Relaxed structures: Cd2Zn3S3Se2

In Cd2Zn3S3Se2, every Zn atom was replaced by Be or Mg. Each began in the structure of Cd2Zn3S3Se2, and the atoms and the lattice relaxed within its symmetry.

Cd2Zn3S3Se2 (R3m), relaxed in HSE06 (our DFT code):
{"group": "R3m", "cell": {"a": 4.016, "c": 50.128}, "sites": [["Cd", "3a", 0, 0, 0.5322], ["Cd", "3a", 0, 0, 0.7292], ["S", "3a", 0, 0, 0.4816], ["S", "3a", 0, 0, 0.6788], ["S", "3a", 0, 0, 0.9512], ["Se", "3a", 0, 0, 0.0854], ["Se", "3a", 0, 0, 0.2217], ["Zn", "3a", 0, 0, 0.1345], ["Zn", "3a", 0, 0, 0.2707], ["Zn", "3a", 0, 0, 0.998]]}

Cd2Zn3S3Se2 (R3m), relaxed in LDA (VASP):
{"group": "R3m", "cell": {"a": 3.924, "c": 49.252}, "sites": [["Cd", "3a", 0, 0, 0.2712], ["Cd", "3a", 0, 0, 0.4681], ["S", "3a", 0, 0, 0.0487], ["S", "3a", 0, 0, 0.3216], ["S", "3a", 0, 0, 0.5185], ["Se", "3a", 0, 0, 0.7778], ["Se", "3a", 0, 0, 0.9142], ["Zn", "3a", 0, 0, 0.002], ["Zn", "3a", 0, 0, 0.729], ["Zn", "3a", 0, 0, 0.8654]]}

Cd2Zn3S3Se2 (R3m), relaxed in MS0 (VASP):
{"group": "R3m", "cell": {"a": 4.003, "c": 50.121}, "sites": [["Cd", "3a", 0, 0, 0.5322], ["Cd", "3a", 0, 0, 0.7294], ["S", "3a", 0, 0, 0.4817], ["S", "3a", 0, 0, 0.6788], ["S", "3a", 0, 0, 0.9512], ["Se", "3a", 0, 0, 0.0857], ["Se", "3a", 0, 0, 0.2218], ["Zn", "3a", 0, 0, 0.1343], ["Zn", "3a", 0, 0, 0.2703], ["Zn", "3a", 0, 0, 0.9979]]}

Cd2Be3S3Se2 (R3m), relaxed in PBEsol (our DFT code):
{"group": "R3m", "cell": {"a": 3.712, "c": 47.945}, "sites": [["Be", "3a", 0, 0, 0.0046], ["Be", "3a", 0, 0, 0.7274], ["Be", "3a", 0, 0, 0.8658], ["Cd", "3a", 0, 0, 0.2734], ["Cd", "3a", 0, 0, 0.4684], ["S", "3a", 0, 0, 0.0479], ["S", "3a", 0, 0, 0.3249], ["S", "3a", 0, 0, 0.52], ["Se", "3a", 0, 0, 0.773], ["Se", "3a", 0, 0, 0.9114]]}

Cd2Be3S3Se2 (R3m), relaxed in r2SCAN (our DFT code):
{"group": "R3m", "cell": {"a": 3.745, "c": 48.315}, "sites": [["Be", "3a", 0, 0, 0.0048], ["Be", "3a", 0, 0, 0.7276], ["Be", "3a", 0, 0, 0.866], ["Cd", "3a", 0, 0, 0.2732], ["Cd", "3a", 0, 0, 0.4682], ["S", "3a", 0, 0, 0.0478], ["S", "3a", 0, 0, 0.3248], ["S", "3a", 0, 0, 0.5198], ["Se", "3a", 0, 0, 0.773], ["Se", "3a", 0, 0, 0.9114]]}

Cd2Mg3S3Se2 (R3m), relaxed in HSE06 (our DFT code):
{"group": "R3m", "cell": {"a": 4.145, "c": 50.719}, "sites": [["Cd", "3a", 0, 0, 0.2698], ["Cd", "3a", 0, 0, 0.4679], ["Mg", "3a", 0, 0, 0.0005], ["Mg", "3a", 0, 0, 0.7298], ["Mg", "3a", 0, 0, 0.865], ["S", "3a", 0, 0, 0.0489], ["S", "3a", 0, 0, 0.32], ["S", "3a", 0, 0, 0.5181], ["Se", "3a", 0, 0, 0.7807], ["Se", "3a", 0, 0, 0.9159]]}

Cd2Mg3S3Se2 (R3m), relaxed in PBEsol (our DFT code):
{"group": "R3m", "cell": {"a": 4.128, "c": 50.303}, "sites": [["Cd", "3a", 0, 0, 0.532], ["Cd", "3a", 0, 0, 0.7302], ["Mg", "3a", 0, 0, 0.1352], ["Mg", "3a", 0, 0, 0.2702], ["Mg", "3a", 0, 0, 0.9999], ["S", "3a", 0, 0, 0.4819], ["S", "3a", 0, 0, 0.6802], ["S", "3a", 0, 0, 0.951], ["Se", "3a", 0, 0, 0.0839], ["Se", "3a", 0, 0, 0.219]]}

Cd2Mg3S3Se2 (R3m), relaxed in r2SCAN (our DFT code):
{"group": "R3m", "cell": {"a": 4.14, "c": 50.738}, "sites": [["Cd", "3a", 0, 0, 0.532], ["Cd", "3a", 0, 0, 0.7301], ["Mg", "3a", 0, 0, 0.135], ["Mg", "3a", 0, 0, 0.2702], ["Mg", "3a", 0, 0, 0.9996], ["S", "3a", 0, 0, 0.4819], ["S", "3a", 0, 0, 0.68], ["S", "3a", 0, 0, 0.9511], ["Se", "3a", 0, 0, 0.0842], ["Se", "3a", 0, 0, 0.2194]]}

Cd2Mg3S3Se2 (R3m), relaxed in LDA (VASP):
{"group": "R3m", "cell": {"a": 4.092, "c": 49.827}, "sites": [["Cd", "3a", 0, 0, 0.2698], ["Cd", "3a", 0, 0, 0.4681], ["Mg", "3a", 0, 0, 0.0001], ["Mg", "3a", 0, 0, 0.7298], ["Mg", "3a", 0, 0, 0.8648], ["S", "3a", 0, 0, 0.049], ["S", "3a", 0, 0, 0.3199], ["S", "3a", 0, 0, 0.5182], ["Se", "3a", 0, 0, 0.7809], ["Se", "3a", 0, 0, 0.916]]}

Cd2Mg3S3Se2 (R3m), relaxed in MS0 (VASP):
{"group": "R3m", "cell": {"a": 4.138, "c": 50.752}, "sites": [["Cd", "3a", 0, 0, 0.5321], ["Cd", "3a", 0, 0, 0.7302], ["Mg", "3a", 0, 0, 0.135], ["Mg", "3a", 0, 0, 0.2702], ["Mg", "3a", 0, 0, 0.9995], ["S", "3a", 0, 0, 0.4818], ["S", "3a", 0, 0, 0.6799], ["S", "3a", 0, 0, 0.9511], ["Se", "3a", 0, 0, 0.0841], ["Se", "3a", 0, 0, 0.2194]]}
